Relaxed structures: HgS

In HgS, one Hg atom in 12 was replaced by Se, Mo or Pb. All runs used one cell of 24 atoms, in which the atoms and the lattice relaxed.

Se substituting for Hg in HgS (P3221), 1 in 12, relaxed in r2SCAN+rVV10:
24
Lattice="4.1305 -7.4707 -0.4154 4.1305 7.4707 0.4154 0 0.5133 9.7469" pbc="T T T"
Hg 3.579 -0.911 0.049
Hg 1.56 2.788 0.209
Hg 5.708 2.948 0.22
S 4.245 -3.826 1.476
S 2.097 0.086 1.624
S 6.197 0.086 1.624
S 4.245 3.998 1.773
Hg 5.708 -2.777 3.029
Hg 1.56 -2.617 3.04
Hg 3.579 1.083 3.199
Hg 7.633 0.938 3.34
S 3.315 -1.893 4.47
S 4.701 -5.684 4.828
S 5.014 2.017 4.844
S 3.098 5.657 5
Hg 3.193 -3.374 6.282
Se 1.648 0.342 6.498
Hg 5.098 0.342 6.498
Hg 3.193 4.059 6.713
S 3.098 -4.972 7.996
S 5.014 -1.332 8.152
S 4.701 6.368 8.167
S 3.315 2.577 8.526
Hg 7.633 -0.254 9.655

Se substituting for Hg in HgS (P3221), 1 in 12, relaxed in rVV10:
24
Lattice="4.2143 -7.5414 -0.3832 4.2143 7.5414 0.3832 0 0.4685 9.8838" pbc="T T T"
Hg 3.66 -0.945 0.049
Hg 1.566 2.795 0.182
Hg 5.797 2.944 0.203
S 4.304 -3.856 1.503
S 2.142 0.078 1.647
S 6.313 0.078 1.647
S 4.304 4.012 1.791
Hg 5.797 -2.788 3.091
Hg 1.566 -2.639 3.113
Hg 3.66 1.101 3.246
Hg 7.798 0.967 3.374
S 3.369 -1.911 4.559
S 4.838 -5.743 4.932
S 5.137 2.037 4.92
S 3.146 5.717 5.06
Hg 3.257 -3.44 6.395
Se 1.699 0.312 6.589
Hg 5.243 0.312 6.589
Hg 3.257 4.065 6.784
S 3.146 -5.092 8.118
S 4.838 6.367 8.247
S 5.137 -1.412 8.258
S 3.369 2.535 8.619
Hg 7.798 -0.342 9.805

Mo substituting for Hg in HgS (P3221), 1 in 12, spin-polarized, relaxed in r2SCAN+rVV10:
24
Lattice="4.2199 -6.8364 0.4121 4.2199 6.8364 -0.4121 0 -0.5437 9.5914" pbc="T T T"
Hg 5.682 -4.46 0.292
S 4.337 3.165 1.259
S 2.069 -0.091 1.599
S 6.405 -0.091 1.599
S 4.337 -3.346 1.938
Hg 5.682 4.279 2.905
Hg 3.595 0.769 3.213
Hg 6.054 -2.415 3.372
Hg 3.679 -5.9 3.554
S 5.262 1.438 4.77
S 3.342 4.945 4.803
S 5.231 -5.28 5.218
S 2.645 -1.552 5.159
Hg 3.436 -3.619 6.41
Mo 0.871 -0.362 6.394
Hg 5.408 -0.362 6.394
Hg 3.436 2.894 6.378
S 2.645 0.828 7.63
S 5.231 4.555 7.571
S 3.342 -5.67 7.985
S 5.262 -2.163 8.018
Hg 3.679 5.175 9.234
Hg 6.054 1.69 9.417
Hg 3.595 -1.494 9.576

Mo substituting for Hg in HgS (P3221), 1 in 12, spin-polarized, relaxed in rVV10:
24
Lattice="4.2892 -6.9854 0.4073 4.2892 6.9854 -0.4073 0 -0.5393 9.7487" pbc="T T T"
Hg 1.507 2.431 -0.079
S 4.403 3.204 1.234
S 2.102 -0.09 1.625
S 6.514 -0.09 1.625
S 4.403 -3.384 2.015
Hg 1.507 -2.611 3.329
Hg 3.672 0.795 3.254
Hg 6.11 -2.416 3.478
Hg 3.741 -5.995 3.591
S 5.363 1.484 4.847
S 3.428 5.061 4.878
S 5.314 -5.409 5.315
S 2.655 -1.526 5.252
Hg 3.488 -3.668 6.498
Mo 0.885 -0.36 6.499
Hg 5.501 -0.36 6.499
Hg 3.488 2.949 6.5
S 2.655 0.807 7.747
S 5.314 4.69 7.684
S 3.428 -5.78 8.121
S 5.363 -2.203 8.151
Hg 3.741 5.276 9.407
Hg 6.11 1.697 9.52
Hg 3.672 -1.514 9.745

Pb substituting for Hg in HgS (P3221), 1 in 12, relaxed in r2SCAN+rVV10:
24
Lattice="4.1915 -7.0807 0.2421 4.1915 7.0807 -0.2421 0 -0.3118 9.6628" pbc="T T T"
Hg 3.627 5.956 -0.125
S 4.222 -3.431 1.628
S 2.104 -0.052 1.61
S 6.319 -0.052 1.61
S 4.222 3.327 1.593
Hg 5.69 4.409 3.112
Hg 3.594 0.902 3.215
Hg 3.627 -6.06 3.346
Hg 5.747 -2.655 3.328
S 5.21 -5.117 4.82
S 5.184 1.598 4.861
S 3.023 -1.867 5.004
S 7.336 -1.901 4.98
Hg 3.39 3.351 6.347
Pb 1.132 -0.208 6.442
Hg 5.376 -0.208 6.442
Hg 3.39 -3.767 6.537
S 3.023 1.451 7.879
S 7.336 1.485 7.903
S 5.184 -2.014 8.023
S 5.21 4.701 8.063
Hg 5.747 2.24 9.556
Hg 3.594 -1.317 9.669
Hg 5.69 -4.825 9.772

Pb substituting for Hg in HgS (P3221), 1 in 12, relaxed in rVV10:
24
Lattice="4.2648 -7.2111 0.2301 4.2648 7.2111 -0.2301 0 -0.296 9.8137" pbc="T T T"
Hg 3.681 6.062 -0.116
S 4.289 -3.499 1.645
S 2.135 -0.049 1.636
S 6.419 -0.049 1.636
S 4.289 3.4 1.626
Hg 5.788 4.52 3.162
Hg 3.658 0.935 3.262
Hg 3.681 -6.161 3.387
Hg 5.848 -2.68 3.365
S 5.296 -5.203 4.887
S 5.283 1.649 4.935
S 3.084 -1.871 5.071
S 7.471 -1.915 5.053
Pb 1.165 -0.197 6.542
Hg 5.479 -0.197 6.542
Hg 3.446 3.422 6.456
Hg 3.446 -3.817 6.629
S 3.084 1.476 8.013
S 7.471 1.52 8.031
S 5.283 -2.043 8.15
S 5.296 4.808 8.198
Hg 5.848 2.285 9.719
Hg 3.658 -1.329 9.823
Hg 5.788 -4.914 9.923
